Relaxed structures: SnSi5C6

A uniaxial stress strained SnSi5C6 along [0001]. Positive strain is tensile. Indices refer to the conventional cell of the ordered crystal (R3). The atoms and the rest of the lattice relaxed, so that the only stress is the imposed one.

SnSi5C6 (R3), -1% uniaxial strain along [0001], relaxed in r2SCAN (VASP):
{"group": "R3", "cell": {"a": 5.472, "c": 15.376}, "sites": [["C", "3a", 0, 0, 0.1219], ["C", "3a", 0, 0, 0.4614], ["C", "3a", 0, 0, 0.8015], ["C", "9b", 0.0364, 0.6995, 0.9558], ["Si", "3a", 0, 0, 0.3344], ["Si", "3a", 0, 0, 0.9973], ["Si", "9b", 0.0087, 0.6717, 0.8337], ["Sn", "3a", 0, 0, 0.6648]]}

SnSi5C6 (R3), -1% uniaxial strain along [0001], relaxed in PBEsol (VASP):
{"group": "R3", "cell": {"a": 5.472, "c": 15.376}, "sites": [["C", "3a", 0, 0, 0.1217], ["C", "3a", 0, 0, 0.4614], ["C", "3a", 0, 0, 0.8016], ["C", "9b", 0.0359, 0.6987, 0.9558], ["Si", "3a", 0, 0, 0.3347], ["Si", "3a", 0, 0, 0.9972], ["Si", "9b", 0.0083, 0.6709, 0.8336], ["Sn", "3a", 0, 0, 0.665]]}

SnSi5C6 (R3), -2% uniaxial strain along [0001], relaxed in r2SCAN (VASP):
{"group": "R3", "cell": {"a": 5.478, "c": 15.221}, "sites": [["C", "3a", 0, 0, 0.1221], ["C", "3a", 0, 0, 0.4617], ["C", "3a", 0, 0, 0.8015], ["C", "9b", 0.0369, 0.6999, 0.9561], ["Si", "3a", 0, 0, 0.3346], ["Si", "3a", 0, 0, 0.9972], ["Si", "9b", 0.009, 0.6721, 0.8335], ["Sn", "3a", 0, 0, 0.664]]}

SnSi5C6 (R3), -2% uniaxial strain along [0001], relaxed in PBEsol (VASP):
{"group": "R3", "cell": {"a": 5.479, "c": 15.22}, "sites": [["C", "3a", 0, 0, 0.1219], ["C", "3a", 0, 0, 0.4618], ["C", "3a", 0, 0, 0.8016], ["C", "9b", 0.0363, 0.6991, 0.9561], ["Si", "3a", 0, 0, 0.3348], ["Si", "3a", 0, 0, 0.9971], ["Si", "9b", 0.0086, 0.6713, 0.8334], ["Sn", "3a", 0, 0, 0.6642]]}

SnSi5C6 (R3), -3% uniaxial strain along [0001], relaxed in r2SCAN (VASP):
{"group": "R3", "cell": {"a": 5.484, "c": 15.066}, "sites": [["C", "3a", 0, 0, 0.1223], ["C", "3a", 0, 0, 0.4621], ["C", "3a", 0, 0, 0.8015], ["C", "9b", 0.0374, 0.7003, 0.9564], ["Si", "3a", 0, 0, 0.3347], ["Si", "3a", 0, 0, 0.9971], ["Si", "9b", 0.0093, 0.6725, 0.8333], ["Sn", "3a", 0, 0, 0.6632]]}

SnSi5C6 (R3), -3% uniaxial strain along [0001], relaxed in PBEsol (VASP):
{"group": "R3", "cell": {"a": 5.486, "c": 15.065}, "sites": [["C", "3a", 0, 0, 0.1222], ["C", "3a", 0, 0, 0.4622], ["C", "3a", 0, 0, 0.8017], ["C", "9b", 0.0367, 0.6994, 0.9565], ["Si", "3a", 0, 0, 0.3349], ["Si", "3a", 0, 0, 0.9969], ["Si", "9b", 0.0089, 0.6716, 0.8331], ["Sn", "3a", 0, 0, 0.6634]]}

SnSi5C6 (R3), -3% uniaxial strain along [0001], other dimensions held, relaxed in r2SCAN (VASP):
{"group": "R3", "cell": {"a": 5.466, "c": 15.066}, "sites": [["C", "3a", 0, 0, 0.1222], ["C", "3a", 0, 0, 0.4621], ["C", "3a", 0, 0, 0.8015], ["C", "9b", 0.0373, 0.7002, 0.9563], ["Si", "3a", 0, 0, 0.3347], ["Si", "3a", 0, 0, 0.9971], ["Si", "9b", 0.0092, 0.6723, 0.8333], ["Sn", "3a", 0, 0, 0.6634]]}

SnSi5C6 (R3), -3% uniaxial strain along [0001], other dimensions held, relaxed in PBEsol (VASP):
{"group": "R3", "cell": {"a": 5.466, "c": 15.065}, "sites": [["C", "3a", 0, 0, 0.1983], ["C", "3a", 0, 0, 0.5378], ["C", "3a", 0, 0, 0.8779], ["C", "9b", 0.004, 0.634, 0.377], ["Si", "3a", 0, 0, 0.0031], ["Si", "3a", 0, 0, 0.665], ["Si", "9b", 0.0041, 0.6619, 0.5002], ["Sn", "3a", 0, 0, 0.3364]]}
